Relaxed structures: GeSSe

Sheets with different numbers of (100) layers were taken from layered GeSSe, stacked as in the bulk. Indices refer to the conventional cell of the ordered crystal (P2/m). On the hexagonal axes of the simpler crystal in which S and Se aren't told apart, (100) is of the type {0001}. Each sheet stands free in vacuum, and its atoms and in-plane lattice relaxed.

A sheet of GeSSe (P2/m), 1 layer, relaxed in PBE+D3(BJ):
6
Lattice="6.055 0 0 0 3.5079 0 0 0 16.0818" pbc="T T F"
Se 4.032 0 6.495
S 1.025 1.754 6.674
Ge 0 0 8.041
Ge 3.028 1.754 8.041
S 5.03 1.754 9.408
Se 2.023 0 9.587

A sheet of GeSSe (P2/m), 2 layers, relaxed in PBE+D3(BJ):
12
Lattice="6.0667 0 0 0 3.5074 0 0 0 21.954" pbc="T T F"
Se 4.046 0 6.501
S 1.036 1.754 6.671
Ge 0.009 0 8.035
Ge 3.04 1.754 8.048
S 5.058 1.754 9.408
Se 2.026 0 9.585
Se 4.098 0 12.369
S 1.067 1.754 12.546
Ge 0.049 0 13.919
Ge 3.084 1.754 13.906
S 5.088 1.754 15.283
Se 2.078 0 15.453

A sheet of GeSSe (P2/m), 3 layers, relaxed in PBE+D3(BJ):
18
Lattice="6.0694 0 0 0 3.5071 0 0 0 27.8262" pbc="T T F"
Se 4.062 0 6.496
S 1.05 1.754 6.665
Ge 0.022 0 8.029
Ge 3.055 1.754 8.042
S 5.072 1.754 9.402
Se 2.039 0 9.579
Se 4.107 0 12.374
S 1.079 1.754 12.543
Ge 0.058 0 13.913
Ge 3.092 1.754 13.913
S 5.106 1.754 15.283
Se 2.077 0 15.452
Se 4.145 0 18.247
S 1.113 1.754 18.424
Ge 0.093 0 19.797
Ge 3.13 1.754 19.784
S 5.135 1.754 21.161
Se 2.123 0 21.331

A sheet of GeSSe (P2/m), 4 layers, relaxed in PBE+D3(BJ):
24
Lattice="6.0679 0 0 0 3.504 0 0 0 33.6984" pbc="T T F"
Se 4.08 0 6.418
S 1.067 1.752 6.588
Ge 0.04 0 7.954
Ge 3.072 1.752 7.965
S 5.088 1.752 9.328
Se 2.057 0 9.504
Se 4.12 0 12.335
S 1.091 1.752 12.504
Ge 0.071 0 13.876
Ge 3.104 1.752 13.875
S 5.116 1.752 15.248
Se 2.09 0 15.417
Se 4.151 0 18.282
S 1.125 1.752 18.451
Ge 0.102 0 19.822
Ge 3.136 1.752 19.823
S 5.149 1.752 21.195
Se 2.121 0 21.364
Se 4.184 0 24.194
S 1.153 1.752 24.37
Ge 0.133 0 25.745
Ge 3.169 1.752 25.733
S 5.173 1.752 27.11
Se 2.161 0 27.28
